Crystal record: Rh3Zn3Sn2 (Pm)

Rh3Zn3Sn2 was modelled from Pt3Zn3Sn2 (Pm; itself made from Ag3Sn by substitution) by replacing Pt by Rh.

How was it computed?
The geometry is from PBEsol (VASP, 450 eV cutoff) under symmetry constraints. Values from the machine-learned potential PET-OMat-S follow a separate relaxation.

Computing times, on virtual CPUs of a shared server
Method | k-points | One run
PBEsol (VASP) | 6×9×7 | 2 min on 4 CPUs
PET-OMat-S | n/a | under 1 s on 1 CPU
One run is the wall time to compute the 8-atom cell from scratch, at fixed geometry with those k-points, plus any analysis of its bands, orbitals and charges, which differs between methods.

The density of states is a broadened average over interpolated bands, and can be 20% or more from the value at the Fermi level itself.

Where are the atoms?
The crystal is monoclinic, Pm (No. 6), with a = 5.304 Å, b = 4.291 Å, c = 5.508 Å, β = 91.3°. Its sites are Zn 1a (0.247, 0, 0.102), 1a (0.757, 0, 0.142), 1b (0.730, 1/2, 0.898); Sn 1a (0.009, 0, 0.610), 1b (0.504, 1/2, 0.412); Rh 1b (0.011, 1/2, 0.299), 1a (0.527, 0, 0.714), 1b (0.216, 1/2, 0.822).

What does the calculation predict?
Property | Method and value
Formation energy (eV/atom) | PBEsol gives −0.300, PET-OMat-S gives −0.288
Volume per atom (Å³) | PBEsol gives 15.67, PET-OMat-S gives 16.56
Bulk modulus (GPa) | PET-OMat-S gives 113
Density of states at E_F (states/eV per atom) | PBEsol gives 0.38

It has no band gap in PBEsol, and the states at the Fermi level are mainly Rh d.

What is known of its stability?
At 0 K, PET-OMat-S finds no imaginary vibration in a supercell of 64 atoms.